Relaxed structures: GdGaAl3

In GdGaAl3, every Ga atom was replaced by In or Sn. Each began in the structure of GdGaAl3, and the atoms and the lattice relaxed within its symmetry.

GdGaAl3 (I4mm), spin-polarized, relaxed in LDA+U (VASP):
{"group": "I4mm", "cell": {"a": 4.092, "c": 11.171}, "sites": [["Al", "2a", 0, 0, 0.3905], ["Al", "4b", 0, 0.5, 0.2472], ["Ga", "2a", 0, 0, 0.6073], ["Gd", "2a", 0, 0, 0.0012]]}

GdGaAl3 (I4mm), spin-polarized, relaxed in r2SCAN (our DFT code):
{"group": "I4mm", "cell": {"a": 4.174, "c": 11.165}, "sites": [["Al", "2a", 0, 0, 0.6114], ["Al", "4b", 0, 0.5, 0.2524], ["Ga", "2a", 0, 0, 0.3912], ["Gd", "2a", 0, 0, 0.9993]]}

GdGaAl3 (I4mm), spin-polarized, relaxed in HSE03 (our DFT code):
{"group": "I4mm", "cell": {"a": 4.195, "c": 11.199}, "sites": [["Al", "2a", 0, 0, 0.6119], ["Al", "4b", 0, 0.5, 0.2521], ["Ga", "2a", 0, 0, 0.3912], ["Gd", "2a", 0, 0, 0.9995]]}

GdGaAl3 (I4mm), spin-polarized, relaxed in HSE06 (our DFT code):
{"group": "I4mm", "cell": {"a": 4.196, "c": 11.169}, "sites": [["Al", "2a", 0, 0, 0.3879], ["Al", "4b", 0, 0.5, 0.2479], ["Ga", "2a", 0, 0, 0.609], ["Gd", "2a", 0, 0, 0.0007]]}

GdInAl3 (started in I4mm), spin-polarized, not the ground state, relaxed in r2SCAN (our DFT code):
{"group": "Fmm2", "cell": {"a": 6.022, "b": 6.023, "c": 11.85}, "sites": [["Al", "4a", 0, 0, 0.6135], ["Al", "8b", 0.25, 0.25, 0.2428], ["Gd", "4a", 0, 0, 0.0154], ["In", "4a", 0, 0, 0.3922]]}

GdInAl3 (started in I4mm), spin-polarized, not the ground state, relaxed in HSE03 (our DFT code):
{"group": "Fmm2", "cell": {"a": 6.056, "b": 6.058, "c": 11.829}, "sites": [["Al", "4a", 0, 0, 0.6145], ["Al", "8b", 0.25, 0.25, 0.2432], ["Gd", "4a", 0, 0, 0.0133], ["In", "4a", 0, 0, 0.3924]]}

GdInAl3 (I4mm), spin-polarized, not the ground state, relaxed in HSE06 (our DFT code):
{"group": "I4mm", "cell": {"a": 4.294, "c": 11.743}, "sites": [["Al", "2a", 0, 0, 0.6151], ["Al", "4b", 0, 0.5, 0.2435], ["Gd", "2a", 0, 0, 0.0124], ["In", "2a", 0, 0, 0.3921]]}

GdSnAl3 (I4mm), spin-polarized, unstable to distortion according to a learned potential, relaxed in LDA+U (VASP):
{"group": "I4mm", "cell": {"a": 4.156, "c": 12.216}, "sites": [["Al", "2a", 0, 0, 0.6119], ["Al", "4b", 0, 0.5, 0.2391], ["Gd", "2a", 0, 0, 0.0207], ["Sn", "2a", 0, 0, 0.3959]]}

GdSnAl3 (I4mm), spin-polarized, unstable to distortion according to a learned potential, relaxed in r2SCAN (our DFT code):
{"group": "I4mm", "cell": {"a": 4.222, "c": 12.266}, "sites": [["Al", "2a", 0, 0, 0.6128], ["Al", "4b", 0, 0.5, 0.2389], ["Gd", "2a", 0, 0, 0.0217], ["Sn", "2a", 0, 0, 0.3943]]}

GdSnAl3 (started in I4mm), spin-polarized, unstable to distortion according to a learned potential, relaxed in HSE03 (our DFT code):
{"group": "Fmm2", "cell": {"a": 6.022, "b": 6.024, "c": 12.109}, "sites": [["Al", "4a", 0, 0, 0.385], ["Al", "8b", 0.25, 0.25, 0.26], ["Gd", "4a", 0, 0, 0.9832], ["Sn", "4a", 0, 0, 0.6052]]}

GdSnAl3 (started in I4mm), spin-polarized, unstable to distortion according to a learned potential, relaxed in HSE06 (our DFT code):
{"group": "Fmm2", "cell": {"a": 6.02, "b": 6.022, "c": 12.079}, "sites": [["Al", "4a", 0, 0, 0.6153], ["Al", "8b", 0.25, 0.25, 0.2402], ["Gd", "4a", 0, 0, 0.0161], ["Sn", "4a", 0, 0, 0.3949]]}

GdSnAl3 (I4mm), held on the lattice of GdGaAl3, spin-polarized, relaxed in PBEsol (our DFT code):
{"group": "I4mm", "cell": {"a": 4.131, "c": 11.244}, "sites": [["Al", "2a", 0, 0, 0.6175], ["Al", "4b", 0, 0.5, 0.2422], ["Gd", "2a", 0, 0, 0.0095], ["Sn", "2a", 0, 0, 0.3952]]}

GdSnAl3 (I4mm), held on the lattice of GdGaAl3, spin-polarized, relaxed in r2SCAN (our DFT code):
{"group": "I4mm", "cell": {"a": 4.174, "c": 11.165}, "sites": [["Al", "2a", 0, 0, 0.6192], ["Al", "4b", 0, 0.5, 0.2418], ["Gd", "2a", 0, 0, 0.0096], ["Sn", "2a", 0, 0, 0.3942]]}

GdSnAl3 (I4mm), held on the lattice of GdGaAl3, spin-polarized, relaxed in HSE03 (our DFT code):
{"group": "I4mm", "cell": {"a": 4.195, "c": 11.199}, "sites": [["Al", "2a", 0, 0, 0.6197], ["Al", "4b", 0, 0.5, 0.242], ["Gd", "2a", 0, 0, 0.0083], ["Sn", "2a", 0, 0, 0.3946]]}

GdSnAl3 (I4mm), held on the lattice of GdGaAl3, spin-polarized, relaxed in HSE06 (our DFT code):
{"group": "I4mm", "cell": {"a": 4.196, "c": 11.165}, "sites": [["Al", "2a", 0, 0, 0.3799], ["Al", "4b", 0, 0.5, 0.2579], ["Gd", "2a", 0, 0, 0.9923], ["Sn", "2a", 0, 0, 0.6054]]}
